Computed properties of Ba4BiP (Cmcm)

Ba4BiP was derived from Ba4BiAs (Cmcm; itself made from Ba2Bi by substitution) by replacing As by P.

PBE: plane-wave DFT (Quantum ESPRESSO), gave the structure
MACE-MPA-0: machine-learned potential, relaxed for itself
r2SCAN+D3(BJ): meta-GGA DFT (VASP), at the PBE geometry

Computing times, on virtual CPUs of a shared server
Method | k-points | One run
PBE (Quantum ESPRESSO) | 5×5×5 | 4.3 min on 16 CPUs
r2SCAN+D3(BJ) (VASP) | 5×5×5 | not given
MACE-MPA-0 | n/a | under 1 s on 1 CPU
One run is the wall time to compute the 12-atom cell from scratch, at fixed geometry with those k-points, plus any analysis of its bands, orbitals and charges, which differs between methods.

A machine-learned potential finds that this structure, once disturbed, distorts and gains at least 26 meV per atom. The density of states is a broadened average over interpolated bands, and can be 20% or more from the value at the Fermi level itself. The formation energy's elemental references include orthorhombic P. The k-mesh alone can make changes of about 3% in the density of states, so its trend here is hardly resolved.

Orthorhombic, Cmcm (No. 63), with a = 7.287 Å, b = 18.362 Å, c = 7.386 Å
P 4c (0, 0.6232, 1/4)
Ba 8d (1/4, 1/4, 0), 4c (0, 0.4422, 1/4), 4c (0, 0.0758, 1/4)
Bi 4c (0, 0.1117, 3/4)

Method | Formation energy (eV/atom) | Volume per atom (Å³) | Density of states within 0.4 eV of E_F (states/eV per atom)
PBE | −0.749 | 41.18 | 0.61
MACE-MPA-0 | −0.724 | 40.82 | n/a
r2SCAN+D3(BJ) | n/a | n/a | 0.53

It has no band gap in PBE, and the states at the Fermi level are mainly Ba d.

At 0 K, local-orbital rev-vdW-DF2 in the program CP2K finds it unstable, with imaginary vibration at the zone centre (down to 44i cm⁻¹).